Computed properties of Fe4IrMnSi2 (P-4m2)

This crystal was modelled from Fe4IrNiSi2 (P-4m2) by replacing Ni by Mn.

Method
VASP relaxed the cell in PBEsol, with PBE PAW potentials (Si, Mn_pv, Fe, Ir), a 500 eV cutoff, Gaussian smearing of 0.1 eV. That geometry also served for the hybrid HSE06 (our DFT code).

Computing times, on virtual CPUs of a shared AMD EPYC server
Method | k-points | One run
PBEsol (VASP) | 10×10×7 | not given
TM (VASP) | 10×10×7 | not given
r2SCAN (our DFT code) | 10×10×7 | 2 min on 1 CPU
HSE06 (our DFT code) | 8×8×6 | 71 s on 8 CPUs
PBEsol+DMFT (w2dynamics) | 12×12×8 | not given
One run is the wall time to compute the 8-atom cell from scratch, at fixed geometry with those k-points, plus any analysis of its bands, orbitals and charges, which differs between methods. DMFT's k-points and times are for primitive cells, which can have fewer atoms, and one run covers its bands and all the iterations of its loop.

In a related crystal, the magnetocrystalline anisotropy (positive for an easy axis) still moved with levels on about a quarter more k-points along each axis than its usual fine mesh. The formation energy's elemental references include antiferromagnetic fcc Mn. The anisotropy is the energy with the spins across an axis, as a mean over such directions, less that with them along it. Here that axis is the crystal's main axis of symmetry. It is the spin-orbit part alone, with no dipolar or shape energy, for a perfectly ordered crystal at 0 K, from the magnetic force theorem on a finer k-mesh than the one listed (in the first method, 16×16×11). In tests on 17 metals, PBEsol gave the measured sign for 16, but came within a factor of two for only 10. HSE06 tends to make a metal's bands too wide and its moments too large, so a GGA is often nearer to measurement. Bulk Fe4IrMnSi2 was computed with parallel spins. At its relaxed geometry under PBEsol, one antiparallel start ends about 40 meV per magnetic atom higher, and no other order was tried.

Structure
data_Fe4IrMnSi2
_symmetry_space_group_name_H-M 'P-4m2'
_symmetry_Int_Tables_number 115
_cell_length_a 3.982
_cell_length_b 3.982
_cell_length_c 5.669
_cell_angle_alpha 90
_cell_angle_beta 90
_cell_angle_gamma 90
loop_
_atom_site_label
_atom_site_fract_x
_atom_site_fract_y
_atom_site_fract_z
Si1 0.5 0 0.2447
Fe1 0 0 0
Fe2 0.5 0.5 0.5
Fe3 0 0.5 0.2297
Mn1 0.5 0.5 0
Ir1 0 0 0.5

Stability
At 0 K, the machine-learned potential PET-OMat-S finds no imaginary vibration in a supercell of 64 atoms.

Properties
Property | Method and value
Formation energy (eV/atom) | PBEsol gives −0.361
Spin moment per atom (μB) | PBEsol gives 1.03, HSE06 gives 1.61
Volume per atom (Å³) | PBEsol gives 11.24
Magnetocrystalline anisotropy (positive for an easy axis), in meV/atom | PBEsol gives −0.164

It has no band gap in PBEsol, and the states at the Fermi level are mainly Fe d and Mn d. It has none in HSE06 either. LDA in our DFT code disagrees on the magnetocrystalline anisotropy (positive for an easy axis), giving −0.076 meV/atom. Dynamical mean-field theory (PBEsol+DMFT in w2dynamics; U = 6.6 eV and J = 0.82 eV on Fe d; U = 6 eV and J = 0.76 eV on Mn d) describes the paramagnet at 600 K. Such results depend on U and J. The paramagnet is a bad metal, in which d electrons of Fe scatter too strongly to form quasiparticles, so it has no mass enhancement. It has unscreened d moments of up to 2.3 μB.